Relaxed structures: Ta2Nb2Ru

Films of Ta2Nb2Ru with (110) faces were cut to different thicknesses. Each has the bulk's composition, and bare surfaces. Indices refer to the conventional cell of the ordered crystal (I4/mmm). The in-plane lattice was held at the bulk's, and all atoms relaxed.

Ta2Nb2Ru (I4/mmm), relaxed in r2SCAN+rVV10:
{"group": "I4/mmm", "cell": {"a": 3.209, "c": 16.35}, "sites": [["Nb", "4e", 0, 0, 0.2004], ["Ru", "2a", 0, 0, 0], ["Ta", "4e", 0, 0, 0.4035]]}

The (110) surface of Ta2Nb2Ru (I4/mmm), 4.5 Å film, relaxed in r2SCAN:
10
Lattice="8.5083 0.0032 0 -1.2181 4.3836 0 0 0 15.2607" pbc="T T F"
Nb 4.69 1.303 6.506
Nb 2.601 3.084 6.506
Ta 1.499 0.416 6.624
Ta 5.792 3.97 6.624
Ru -0.609 2.192 6.651
Ru 0 0 8.61
Ta 6.401 1.779 8.636
Ta 0.89 2.608 8.636
Nb 3.21 0.892 8.755
Nb 4.081 3.495 8.755

The (110) surface of Ta2Nb2Ru (I4/mmm), 4.5 Å film, relaxed in PBEsol:
10
Lattice="8.4346 -0.0037 0 -1.2111 4.3585 0 0 0 15.2607" pbc="T T F"
Nb 4.652 1.293 6.524
Nb 2.572 3.062 6.524
Ta 1.488 0.414 6.624
Ta 5.735 3.941 6.624
Ru -0.606 2.179 6.65
Ru 0 0 8.61
Ta 6.341 1.762 8.637
Ta 0.883 2.593 8.637
Nb 3.178 0.883 8.737
Nb 4.046 3.472 8.737

The (110) surface of Ta2Nb2Ru (I4/mmm), 4.5 Å film, relaxed in r2SCAN+rVV10:
10
Lattice="8.4838 0.0025 0 -1.2149 4.3723 0 0 0 15.2607" pbc="T T F"
Nb 4.678 1.3 6.504
Nb 2.591 3.075 6.504
Ta 1.495 0.415 6.62
Ta 5.774 3.959 6.62
Ru -0.607 2.186 6.651
Ru 0 0 8.61
Ta 6.382 1.773 8.641
Ta 0.887 2.601 8.641
Nb 3.199 0.889 8.757
Nb 4.07 3.486 8.757

The (110) surface of Ta2Nb2Ru (I4/mmm), 6.8 Å film, relaxed in r2SCAN:
15
Lattice="8.5083 0.0032 0 -1.2181 4.3836 0 0 0 17.5214" pbc="T T F"
Nb 4.693 1.304 6.42
Nb 2.597 3.083 6.42
Ta 1.488 0.413 6.582
Ta 5.802 3.973 6.582
Ru -0.609 2.192 6.726
Ru 0 0 8.761
Nb 3.171 0.881 8.761
Ta 6.346 1.763 8.761
Ta 0.944 2.623 8.761
Nb 4.119 3.506 8.761
Ru -0.609 2.192 10.796
Ta 1.488 0.413 10.939
Ta 5.802 3.973 10.939
Nb 4.693 1.304 11.102
Nb 2.597 3.083 11.102

The (110) surface of Ta2Nb2Ru (I4/mmm), 6.8 Å film, relaxed in PBEsol:
15
Lattice="8.4346 -0.0037 0 -1.2111 4.3585 0 0 0 17.5214" pbc="T T F"
Nb 4.656 1.294 6.449
Nb 2.567 3.061 6.449
Ta 1.479 0.411 6.59
Ta 5.745 3.944 6.59
Ru -0.606 2.179 6.728
Ru 0 0 8.761
Nb 3.146 0.874 8.761
Ta 6.286 1.747 8.761
Ta 0.937 2.608 8.761
Nb 4.078 3.481 8.761
Ru -0.606 2.179 10.793
Ta 1.479 0.411 10.931
Ta 5.745 3.944 10.931
Nb 4.656 1.294 11.072
Nb 2.567 3.061 11.072

The (110) surface of Ta2Nb2Ru (I4/mmm), 6.8 Å film, relaxed in r2SCAN+rVV10:
15
Lattice="8.4838 0.0025 0 -1.2149 4.3723 0 0 0 17.5214" pbc="T T F"
Nb 4.681 1.301 6.422
Nb 2.587 3.074 6.422
Ta 1.483 0.412 6.582
Ta 5.786 3.963 6.582
Ru -0.607 2.186 6.727
Ru 0 0 8.761
Nb 3.162 0.879 8.761
Ta 6.327 1.758 8.761
Ta 0.942 2.617 8.761
Nb 4.107 3.496 8.761
Ru -0.607 2.186 10.794
Ta 1.483 0.412 10.94
Ta 5.786 3.963 10.94
Nb 4.681 1.301 11.1
Nb 2.587 3.074 11.1

The (110) surface of Ta2Nb2Ru (I4/mmm), 9.0 Å film, relaxed in r2SCAN:
20
Lattice="8.5083 0.0032 0 -1.2181 4.3836 0 0 0 19.782" pbc="T T F"
Nb 4.715 1.31 6.425
Nb 2.575 3.077 6.425
Ta 1.483 0.412 6.576
Ta 5.808 3.975 6.576
Ru -0.609 2.192 6.725
Nb 3.17 0.881 8.722
Ta 6.355 1.766 8.747
Ta 0.935 2.621 8.747
Nb 4.12 3.506 8.722
Ru 0 0 8.777
Ta 1.544 0.429 11.035
Ru -0.609 2.192 11.005
Ta 5.746 3.958 11.035
Nb 4.729 1.314 11.06
Nb 2.561 3.073 11.06
Ru 0 0 13.057
Ta 6.417 1.783 13.206
Ta 0.874 2.604 13.206
Nb 3.184 0.885 13.357
Nb 4.106 3.502 13.357

The (110) surface of Ta2Nb2Ru (I4/mmm), 9.0 Å film, relaxed in PBEsol:
20
Lattice="8.4346 -0.0037 0 -1.2111 4.3585 0 0 0 19.782" pbc="T T F"
Nb 4.677 1.3 6.458
Nb 2.547 3.055 6.458
Ta 1.476 0.41 6.592
Ta 5.748 3.945 6.592
Ru -0.606 2.179 6.732
Nb 3.145 0.874 8.733
Nb 4.078 3.481 8.733
Ru 0 0 8.783
Ta 6.296 1.75 8.753
Ta 0.927 2.605 8.753
Ta 1.533 0.426 11.029
Nb 4.684 1.302 11.05
Ru -0.606 2.179 11
Nb 2.54 3.053 11.05
Ta 5.691 3.929 11.029
Ru 0 0 13.05
Ta 6.353 1.765 13.19
Ta 0.87 2.589 13.19
Nb 3.152 0.876 13.325
Nb 4.071 3.479 13.325

The (110) surface of Ta2Nb2Ru (I4/mmm), 9.0 Å film, relaxed in r2SCAN+rVV10:
20
Lattice="8.4838 0.0025 0 -1.2149 4.3723 0 0 0 19.782" pbc="T T F"
Nb 4.703 1.307 6.427
Nb 2.566 3.068 6.427
Ta 1.478 0.411 6.578
Ta 5.79 3.964 6.578
Ru -0.607 2.186 6.73
Nb 3.161 0.878 8.724
Nb 4.108 3.496 8.724
Ru 0 0 8.78
Ta 6.336 1.761 8.751
Ta 0.933 2.614 8.751
Ta 1.54 0.428 11.031
Ru -0.607 2.186 11.002
Ta 5.729 3.947 11.031
Nb 4.715 1.31 11.058
Nb 2.554 3.065 11.058
Ru 0 0 13.052
Ta 6.398 1.778 13.205
Ta 0.871 2.597 13.205
Nb 3.173 0.882 13.355
Nb 4.095 3.493 13.355
